Relaxed structures: GaSb3S3Te3

A uniaxial stress strained GaSb3S3Te3 along [010]. Positive strain is tensile. Indices refer to the conventional cell of the ordered crystal (Pm). The atoms and the rest of the lattice relaxed, so that the only stress is the imposed one.

GaSb3S3Te3 (Pm), -0.5% uniaxial strain along [010], relaxed in r2SCAN+D3(BJ) (VASP):
{"group": "Pm", "cell": {"a": 6.975, "b": 3.918, "c": 10.313, "beta": 103.19}, "sites": [["Ga", "1b", 0.0582, 0.5, 0.7749], ["S", "1a", 0.2054, 0, 0.6865], ["S", "1b", 0.2885, 0.5, 0.323], ["S", "1b", 0.5289, 0.5, 0.0207], ["Sb", "1a", 0.41, 0, 0.1909], ["Sb", "1a", 0.5737, 0, 0.8315], ["Sb", "1b", 0.9084, 0.5, 0.1852], ["Te", "1a", 0.0245, 0, 0.9731], ["Te", "1a", 0.8212, 0, 0.3722], ["Te", "1b", 0.6812, 0.5, 0.6421]]}

GaSb3S3Te3 (Pm), -0.5% uniaxial strain along [010], relaxed in rev-vdW-DF2 (VASP):
{"group": "Pm", "cell": {"a": 6.998, "b": 3.953, "c": 10.185, "beta": 102.81}, "sites": [["Ga", "1b", 0.0589, 0.5, 0.7664], ["S", "1a", 0.2082, 0, 0.6776], ["S", "1b", 0.2867, 0.5, 0.3335], ["S", "1b", 0.5277, 0.5, 0.0227], ["Sb", "1a", 0.411, 0, 0.1996], ["Sb", "1a", 0.576, 0, 0.831], ["Sb", "1b", 0.9066, 0.5, 0.1842], ["Te", "1a", 0.0265, 0, 0.9718], ["Te", "1a", 0.8206, 0, 0.3786], ["Te", "1b", 0.6779, 0.5, 0.6347]]}

GaSb3S3Te3 (Pm), -1% uniaxial strain along [010], relaxed in r2SCAN+D3(BJ) (VASP):
{"group": "Pm", "cell": {"a": 6.984, "b": 3.898, "c": 10.339, "beta": 103.31}, "sites": [["Ga", "1b", 0.0582, 0.5, 0.7743], ["S", "1a", 0.2055, 0, 0.6866], ["S", "1b", 0.2884, 0.5, 0.3233], ["S", "1b", 0.5297, 0.5, 0.0211], ["Sb", "1a", 0.4096, 0, 0.1916], ["Sb", "1a", 0.5748, 0, 0.8317], ["Sb", "1b", 0.9069, 0.5, 0.1845], ["Te", "1a", 0.0249, 0, 0.9726], ["Te", "1a", 0.821, 0, 0.372], ["Te", "1b", 0.6811, 0.5, 0.6421]]}

GaSb3S3Te3 (Pm), -1% uniaxial strain along [010], relaxed in rev-vdW-DF2 (VASP):
{"group": "Pm", "cell": {"a": 7.007, "b": 3.933, "c": 10.213, "beta": 102.95}, "sites": [["Ga", "1b", 0.0585, 0.5, 0.7661], ["S", "1a", 0.2079, 0, 0.6778], ["S", "1b", 0.2868, 0.5, 0.3335], ["S", "1b", 0.5282, 0.5, 0.0229], ["Sb", "1a", 0.411, 0, 0.1997], ["Sb", "1a", 0.5765, 0, 0.8312], ["Sb", "1b", 0.9062, 0.5, 0.184], ["Te", "1a", 0.0267, 0, 0.9715], ["Te", "1a", 0.8206, 0, 0.3785], ["Te", "1b", 0.6775, 0.5, 0.6348]]}

GaSb3S3Te3 (Pm), -1.5% uniaxial strain along [010], relaxed in r2SCAN+D3(BJ) (VASP):
{"group": "Pm", "cell": {"a": 6.994, "b": 3.878, "c": 10.366, "beta": 103.44}, "sites": [["Ga", "1b", 0.0577, 0.5, 0.7735], ["S", "1a", 0.2053, 0, 0.6866], ["S", "1b", 0.2886, 0.5, 0.3237], ["S", "1b", 0.5307, 0.5, 0.0217], ["Sb", "1a", 0.4095, 0, 0.1925], ["Sb", "1a", 0.5758, 0, 0.832], ["Sb", "1b", 0.9056, 0.5, 0.1839], ["Te", "1a", 0.0253, 0, 0.9721], ["Te", "1a", 0.8209, 0, 0.3718], ["Te", "1b", 0.6806, 0.5, 0.6421]]}

GaSb3S3Te3 (Pm), -1.5% uniaxial strain along [010], relaxed in rev-vdW-DF2 (VASP):
{"group": "Pm", "cell": {"a": 7.019, "b": 3.913, "c": 10.226, "beta": 103.06}, "sites": [["Ga", "1b", 0.0592, 0.5, 0.7657], ["S", "1a", 0.2089, 0, 0.6777], ["S", "1b", 0.2856, 0.5, 0.3338], ["S", "1b", 0.5282, 0.5, 0.0232], ["Sb", "1a", 0.4106, 0, 0.2001], ["Sb", "1a", 0.5775, 0, 0.8311], ["Sb", "1b", 0.9054, 0.5, 0.1837], ["Te", "1a", 0.0267, 0, 0.9714], ["Te", "1a", 0.8195, 0, 0.3787], ["Te", "1b", 0.6782, 0.5, 0.6346]]}

GaSb3S3Te3 (Pm), -1.5% uniaxial strain along [010], other dimensions held, relaxed in r2SCAN+D3(BJ) (VASP):
{"group": "Pm", "cell": {"a": 6.965, "b": 3.878, "c": 10.283, "beta": 103.04}, "sites": [["Ga", "1b", 0.0588, 0.5, 0.772], ["S", "1a", 0.2071, 0, 0.6839], ["S", "1b", 0.2866, 0.5, 0.3264], ["S", "1b", 0.5299, 0.5, 0.0221], ["Sb", "1a", 0.4091, 0, 0.1941], ["Sb", "1a", 0.5759, 0, 0.8315], ["Sb", "1b", 0.9057, 0.5, 0.1843], ["Te", "1a", 0.026, 0, 0.9717], ["Te", "1a", 0.8196, 0, 0.3736], ["Te", "1b", 0.6815, 0.5, 0.6403]]}

GaSb3S3Te3 (Pm), -1.5% uniaxial strain along [010], other dimensions held, relaxed in rev-vdW-DF2 (VASP):
{"group": "Pm", "cell": {"a": 6.99, "b": 3.913, "c": 10.158, "beta": 102.68}, "sites": [["Ga", "1b", 0.0611, 0.5, 0.7638], ["S", "1a", 0.2114, 0, 0.6749], ["S", "1b", 0.2832, 0.5, 0.3367], ["S", "1b", 0.527, 0.5, 0.024], ["Sb", "1a", 0.4098, 0, 0.2022], ["Sb", "1a", 0.5781, 0, 0.8309], ["Sb", "1b", 0.905, 0.5, 0.1833], ["Te", "1a", 0.0275, 0, 0.971], ["Te", "1a", 0.8181, 0, 0.38], ["Te", "1b", 0.6789, 0.5, 0.6333]]}
